Relaxed structures: Mo2ReS3Se3

Biaxial strain was applied to a sheet of Mo2ReS3Se3 in its plane. Positive strain is tensile. Only the atoms relaxed in the strained cells.

A sheet of Mo2ReS3Se3, relaxed in PBE (VASP):
9
Lattice="8.6907 0.0207 0 -0.6128 3.1849 0 0 0 16.4462" pbc="T T F"
Se 1.871 0.36 6.5
S 4.352 2.489 6.647
S 7.436 1.431 6.787
Re 0.086 0.016 8.217
Mo 5.471 1.053 8.218
Mo 2.543 2.141 8.197
S 4.326 2.484 9.769
Se 1.898 0.365 9.904
Se 7.431 1.43 9.864

A sheet of Mo2ReS3Se3, -2% biaxial strain in its plane, relaxed in PBE (VASP):
9
Lattice="8.5189 0.0206 0 -0.6006 3.1214 0 0 0 16.4462" pbc="T T F"
Se 1.829 0.352 6.453
S 4.263 2.439 6.627
S 7.295 1.404 6.753
Re 0.095 0.018 8.215
Mo 5.374 1.034 8.217
Mo 2.473 2.094 8.196
S 4.239 2.434 9.788
Se 7.29 1.403 9.9
Se 1.855 0.357 9.953

A sheet of Mo2ReS3Se3, -1% biaxial strain in its plane, relaxed in PBE (VASP):
9
Lattice="8.6059 0.0208 0 -0.6067 3.1532 0 0 0 16.4462" pbc="T T F"
Se 1.852 0.356 6.477
S 4.308 2.464 6.636
S 7.365 1.417 6.772
Re 0.092 0.018 8.215
Mo 5.419 1.043 8.218
Mo 2.51 2.118 8.197
S 4.282 2.459 9.78
Se 1.878 0.361 9.928
Se 7.361 1.416 9.879

A sheet of Mo2ReS3Se3, +1% biaxial strain in its plane, relaxed in PBE (VASP):
9
Lattice="8.7797 0.0212 0 -0.619 3.2169 0 0 0 16.4462" pbc="T T F"
Se 1.889 0.364 6.521
S 4.399 2.514 6.658
S 7.512 1.445 6.8
Re 0.076 0.015 8.218
Mo 5.528 1.064 8.218
Mo 2.575 2.164 8.197
S 4.373 2.509 9.758
Se 1.918 0.369 9.881
Se 7.506 1.444 9.851

A sheet of Mo2ReS3Se3, +2% biaxial strain in its plane, relaxed in PBE (VASP):
9
Lattice="8.8667 0.0215 0 -0.6251 3.2488 0 0 0 16.4462" pbc="T T F"
Se 1.904 0.366 6.543
S 4.446 2.54 6.67
S 7.589 1.46 6.81
Re 0.06 0.011 8.219
Mo 5.591 1.076 8.218
Mo 2.606 2.186 8.196
S 4.421 2.535 9.745
Se 7.58 1.458 9.842
Se 1.934 0.372 9.858
